Crystal record: SrMg2Tl (P4/mmm)

The starting structure is that of MgTl (Pm-3m), with half of the Tl replaced by Sr in one ordered arrangement.

Structure relaxed by PBEsol in the program VASP. Also run on that structure: rSCAN (GPAW). Relaxed separately: the machine-learned potential PET-MAD-S 1.6.

Computing times, on virtual CPUs of a shared Intel Xeon server
Method | k-points | One run
PBEsol (VASP) | 10×10×5 | not given
rSCAN (GPAW) | 10×10×5 | 2 min on 4 CPUs
PET-MAD-S 1.6 | n/a | under 1 s on 1 CPU
One run is the wall time to compute the 4-atom cell from scratch, at fixed geometry with those k-points, plus any analysis of its bands, orbitals and charges, which differs between methods.

The Fermi velocity is from interpolated bands, which at times puts it 10 to 20% too low. The density of states is a broadened average over interpolated bands, and can be 20% or more from the value at the Fermi level itself.

The crystal is tetragonal (P4/mmm). Its primitive cell in extended XYZ format, in Å:
4
Lattice="3.9136 0 0 0 3.9136 0 0 0 7.5087" pbc="T T T"
Mg 0 0 5.301
Mg 0 0 2.207
Sr 1.957 1.957 0
Tl 1.957 1.957 3.754

At 0 K, PBEsol finds no imaginary vibration at the zone centre, though PET-MAD-S 1.6 finds it unstable, with imaginary vibration in a supercell of 16 atoms (down to 31i cm⁻¹).

Property | PBEsol | PET-MAD-S 1.6 | rSCAN
Formation energy (eV/atom) | −0.098 | −0.085 | n/a
Volume per atom (Å³) | 28.75 | 29.26 | n/a
Bulk modulus (GPa) | n/a | 29 | n/a
Density of states at E_F (states/eV per atom) | 0.54 | n/a | 0.47
Highest phonon at Γ (cm⁻¹) | 204 | 198 | n/a
Mean Fermi velocity (10⁵ m/s) | 6.4 | n/a | 7.1

It has no band gap in PBEsol.